Relaxed structures: K2MnS2

A uniaxial stress strained K2MnS2 along [100]. Positive strain is tensile. The atoms and the rest of the lattice relaxed, so that the only stress is the imposed one.

K2MnS2 (Ibam), -1.6% uniaxial strain along [100], spin-polarized, relaxed in PBEsol (GPAW):
{"group": "Ibam", "cell": {"a": 6.678, "b": 12.602, "c": 6.2}, "sites": [["K", "8j", 0.1625, 0.3523, 0.5], ["Mn", "4a", 0, 0, 0.25], ["S", "8j", 0.1939, 0.1033, 0.5]]}

K2MnS2 (Ibam), -0.8% uniaxial strain along [100], spin-polarized, relaxed in PBEsol (GPAW):
{"group": "Ibam", "cell": {"a": 6.733, "b": 12.558, "c": 6.187}, "sites": [["K", "8j", 0.1613, 0.3526, 0.5], ["Mn", "4a", 0, 0, 0.25], ["S", "8j", 0.1941, 0.1032, 0.5]]}

K2MnS2 (Ibam), +0.8% uniaxial strain along [100], spin-polarized, relaxed in PBEsol (GPAW):
{"group": "Ibam", "cell": {"a": 6.841, "b": 12.471, "c": 6.161}, "sites": [["K", "8j", 0.1589, 0.3533, 0.5], ["Mn", "4a", 0, 0, 0.25], ["S", "8j", 0.1946, 0.1028, 0.5]]}

K2MnS2 (Ibam), +1.6% uniaxial strain along [100], spin-polarized, relaxed in PBEsol (GPAW):
{"group": "Ibam", "cell": {"a": 6.896, "b": 12.43, "c": 6.148}, "sites": [["K", "8j", 0.1577, 0.3536, 0.5], ["Mn", "4a", 0, 0, 0.25], ["S", "8j", 0.1948, 0.1026, 0.5]]}

K2MnS2 (Ibam), +1.6% uniaxial strain along [100], other dimensions held, spin-polarized, relaxed in PBEsol (GPAW):
{"group": "Ibam", "cell": {"a": 6.896, "b": 12.514, "c": 6.174}, "sites": [["K", "8j", 0.1591, 0.3535, 0.5], ["Mn", "4a", 0, 0, 0.25], ["S", "8j", 0.1939, 0.1023, 0.5]]}
